Crystal record: Sr2CuNi2O5 (Cmmm)

The starting structure is that of Sr2Cu3O5 (Cmmm), with the Cu on one of its sites replaced by Ni.

VASP relaxed the atoms and the lattice in PBE+U, with PBE PAW potentials (O, Ni_pv, Cu, Sr_sv), a 520 eV cutoff, Gaussian smearing of 0.05 eV, U = 6.2 eV on Ni d and 6×3×6 k-points along the computed cell's own vectors. r2SCAN was run once at that geometry, with no U, from the same starting spins. The spins are collinear and spin–orbit coupling is left out, so no moment has an orbital part. An atom's moment is the part within a sphere round it, so the atoms' moments needn't add up to the cell's. In a test, a search of spin orders like the one below ended with antiparallel spins for three in four known antiferromagnets, and with parallel ones for seven in eight ferromagnets.

Computing times, on virtual CPUs of a shared Intel Xeon server
Method | k-points | Work | Runs | Total CPU time
PBE+U (VASP) | 6×3×6 | 1 cell of 20 atoms, relaxed | 33 | 40 h
r2SCAN (VASP) | 6×3×6 | 1 cell of 20 atoms, fixed geometry | 1 | 4 h
A total includes any relaxation, mostly from another method's geometry, and further runs for band edges, spin states, other properties or references, whose cells and meshes can differ.

In a metal, r2SCAN tends to overstate moments. The PBE+U formation energy is against the pure elements, each relaxed by the same method but with no U on Ni. It includes the fitted corrections of Wang et al. (2021) that the Materials Project uses: −0.687 eV for each O and −2.541 eV for each Ni. In a test on known compounds, such values lay typically 0.05 eV per atom from measured enthalpies, and over 0.18 in one case of ten. It doesn't show whether the crystal is stable against other compounds.

Net spin moment of the 20-atom cell: PBE+U gives 0.00 μB, r2SCAN gives 0.08 μB
Formation energy: PBE+U gives −1.778 eV/atom
Volume: PBE+U gives 13.48 Å³ per atom

In PBE+U the state given has no atom with a moment of 0.1 μB or more, and no gap or one of under 0.1 eV. Its spins started with sizes of 1 μB on Ni. The cell was doubled to hold this order. The crystal was first relaxed from a start with parallel spins, and two other patterns of signs were then tried at that geometry. The lower lay 267 meV per atom of Ni below the first state, so it was relaxed in its turn and was taken further. The first had parallel spins, with a net moment of 2.77 μB for this cell. An order that wasn't tried may lie lower. The same was done from high starting moments on Ni, which ended 56 meV per atom higher, with up to 1.6 μB on Ni. While the symmetry was kept, the lowest of these states had partly filled d levels and no gap. So it was relaxed again with no symmetry, which lets the d orbitals fill otherwise. That lowered it by 44 meV per atom, and gave the structure and values here. The orders weren't compared again. Any distortions of under 0.02 Å were then averaged out.

The crystal is orthorhombic (Cmmm). Its 20-atom cell in JSON:
{"lattice_angstrom": [[3.9538, 0.0, 0.0], [0.0, 0.0, 7.0347], [1.9769, -9.696, 0.0]], "species": ["O", "O", "O", "O", "O", "O", "O", "O", "O", "O", "Ni", "Ni", "Ni", "Ni", "Cu", "Cu", "Sr", "Sr", "Sr", "Sr"], "fractional": [[0.7033, 0.9989, 0.5942], [0.2967, 0.9989, 0.4074], [0.8999, 0.9989, 0.201], [0.1001, 0.9989, 0.8006], [0.5, 0.9989, 0.0008], [0.7033, 0.4989, 0.5942], [0.2967, 0.4989, 0.4074], [0.8999, 0.4989, 0.201], [0.1001, 0.4989, 0.8006], [0.5, 0.4989, 0.0008], [0.1993, 0.9989, 0.6022], [0.8007, 0.9989, 0.3995], [0.1993, 0.4989, 0.6022], [0.8007, 0.4989, 0.3995], [0.0, 0.9989, 0.0008], [0.0, 0.4989, 0.0008], [0.6013, 0.7489, 0.7982], [0.3987, 0.7489, 0.2035], [0.6013, 0.2489, 0.7982], [0.3987, 0.2489, 0.2035]]}

Spin moments in μB, in the same order of atoms:
PBE+U: 0.00 0.00 0.00 0.00 0.00 0.00 0.00 0.00 0.00 0.00 0.00 0.00 0.00 0.00 0.00 0.00 0.00 0.00 0.00 0.00
r2SCAN: 0.04 −0.03 0.02 −0.02 0.01 −0.04 0.04 −0.02 0.02 −0.01 0.39 −0.31 −0.36 0.34 0.05 −0.06 0.00 0.00 0.00 0.00